Relaxed structures: AgCd2GaS4

In AgCd2GaS4, every Cd atom was replaced by Mg or Zn. Each began in the structure of AgCd2GaS4, and the atoms and the lattice relaxed within its symmetry.

AgCd2GaS4 (I-42m), relaxed in PBEsol (VASP):
{"group": "I-42m", "cell": {"a": 5.745, "c": 11.065}, "sites": [["Ag", "2a", 0, 0, 0], ["Cd", "4d", 0, 0.5, 0.25], ["Ga", "2b", 0, 0, 0.5], ["S", "8i", 0.233, 0.233, 0.6159]]}

AgZn2GaS4 (I-42m), relaxed in PBEsol (VASP):
{"group": "I-42m", "cell": {"a": 5.495, "c": 10.626}, "sites": [["Ag", "2a", 0, 0, 0], ["Ga", "2b", 0, 0, 0.5], ["S", "8i", 0.2345, 0.2345, 0.6292], ["Zn", "4d", 0, 0.5, 0.25]]}

AgMg2GaS4 (I-42m), held on the lattice of AgCd2GaS4, relaxed in r2SCAN (our DFT code):
{"group": "I-42m", "cell": {"a": 5.829, "c": 11.037}, "sites": [["Ag", "2a", 0, 0, 0], ["Ga", "2b", 0, 0, 0.5], ["Mg", "4d", 0, 0.5, 0.25], ["S", "8i", 0.2269, 0.2269, 0.6234]]}

AgMg2GaS4 (I-42m), held on the lattice of AgCd2GaS4, relaxed in PBEsol (VASP):
{"group": "I-42m", "cell": {"a": 5.745, "c": 11.065}, "sites": [["Ag", "2a", 0, 0, 0], ["Ga", "2b", 0, 0, 0.5], ["Mg", "4d", 0, 0.5, 0.25], ["S", "8i", 0.2308, 0.2308, 0.6217]]}
